Relaxed structures: HfO2

In HfO2, one Hf atom in 8 was replaced by Zr or Bi. All runs used one cell of 24 atoms, in which the atoms and the lattice relaxed.

Zr substituting for Hf in HfO2 (P21/c), 1 in 8, relaxed in PBE:
24
Lattice="4.2712 0.0002 5.2753 -5.1633 5.2138 0.0041 -5.1665 -5.217 0.0064" pbc="T T T"
O -7.507 1.341 0.131
O -2.339 1.336 0.131
O -5.644 -0.9 0.806
O -0.478 -0.899 0.795
Hf -9.092 0.222 1.109
Hf -3.927 0.221 1.107
Hf -1.684 -2.383 1.541
Hf -1.685 2.833 1.542
O -5.137 -3.509 1.842
O -5.128 1.711 1.844
O -3.262 -1.26 2.516
O -3.274 3.948 2.519
O -2.786 -3.953 2.763
O -2.788 1.268 2.769
O -0.93 -1.715 3.44
O -0.932 3.505 3.434
Hf -4.373 2.383 3.744
Zr -4.379 -2.836 3.751
Hf -2.134 -0.227 4.181
Hf 3.031 -0.221 4.178
O -5.577 0.891 4.484
O -0.415 0.888 4.482
O -3.712 -1.338 5.165
O 1.448 -1.341 5.154

Bi substituting for Hf in HfO2 (P21/c), 1 in 8, spin-polarized, relaxed in PBE:
24
Lattice="4.3318 0.003 5.3583 -5.2096 5.2466 -0.0149 -5.2188 -5.2557 -0.0134" pbc="T T T"
O -7.585 1.362 0.114
O -2.339 1.298 0.213
O -5.668 -0.947 0.795
O -0.437 -0.947 0.756
Hf -9.17 0.219 1.072
Hf -3.968 0.212 1.131
Hf -1.65 -2.403 1.537
Hf -1.745 2.861 1.54
O -5.239 -3.573 1.807
O -5.154 1.711 1.867
O -3.203 -1.22 2.499
O -3.343 3.972 2.524
O -2.754 -4.02 2.739
O -2.815 1.29 2.838
O -1.058 3.569 3.419
O -0.927 -1.735 3.465
Bi -4.456 -2.811 3.742
Hf -4.398 2.405 3.791
Hf -2.112 -0.225 4.225
Hf 3.048 -0.184 4.268
O -5.61 0.893 4.529
O -0.412 0.826 4.598
O 1.499 -1.349 5.215
O -3.663 -1.276 5.278
